Tetragonal ErFe2As2 from first principles

The starting structure is that of NdNi2As2 (P4/nmm), with Nd replaced by Er, and Ni replaced by Fe.

Method
VASP relaxed the atoms and the lattice in PBE, with PBE PAW potentials (Fe_pv, As, Er_3), a 520 eV cutoff, Gaussian smearing of 0.1 eV and 7×7×3 k-points along the computed cell's own vectors. The spins are collinear and spin–orbit coupling is left out, so no moment has an orbital part. An atom's moment is the part within a sphere round it, so the atoms' moments needn't add up to the cell's. In a test, a search of spin orders like the one below ended with antiparallel spins for three in four known antiferromagnets, and with parallel ones for seven in eight ferromagnets.

Computing times, on virtual CPUs of a shared server
Method | k-points | Work | Runs | Total CPU time
PBE (VASP) | 7×7×3 | 1 cell of 10 atoms, relaxed | 6 | 4 h
A total includes any relaxation, mostly from another method's geometry, and further runs for band edges, spin states, other properties or references, whose cells and meshes can differ.

The 4f electrons of Er are frozen in the core, as in Er³⁺, so no computed moment includes theirs. By Hund's rules the free ion has 9 μB, from spin and orbit together, and a crystal's field can lower that. The PBE formation energy is against the pure elements, each relaxed by the same method, and has no fitted corrections. In a test on known compounds, such values lay typically 0.05 eV per atom from measured enthalpies, and over 0.18 in one case of ten. It doesn't show whether the crystal is stable against other compounds.

Structure
The crystal is tetragonal, P4/nmm (No. 129, origin choice 1), with a = 4.077 Å, c = 9.370 Å. These and the sites are of the conventional cell, and the computed one has 10 atoms.

Element | Site | Position | Spin moment in PBE, without the 4f electrons of Er (μB)
Fe | 2a | 0, 0, 0 | 0.00
Fe | 2c | 1/2, 0, 0.3776 | 0.00
As | 2c | 1/2, 0, 0.1308 | 0.00
As | 2b | 0, 0, 1/2 | 0.00
Er | 2c | 0, 1/2, 0.2543 | 0.00

Results
Net spin moment of the 10-atom cell, without the 4f electrons of Er: PBE gives 0.00 μB
Formation energy: PBE gives −0.531 eV/atom
Volume: PBE gives 15.58 Å³ per atom

In PBE the state given has no atom with a moment of 0.1 μB or more, and no gap or one of under 0.1 eV. Its spins started with sizes of 3 μB on Fe. The crystal was first relaxed from a start with parallel spins, and two other patterns of signs were then tried at that geometry. The first state is the one given. The nearest other had antiparallel spins that cancel, and lay within 1 meV per atom of Fe of it, above or below. So small a difference leaves the true order open. The relaxation kept the symmetry of the atoms and their starting spins. Any distortions of under 0.02 Å were then averaged out.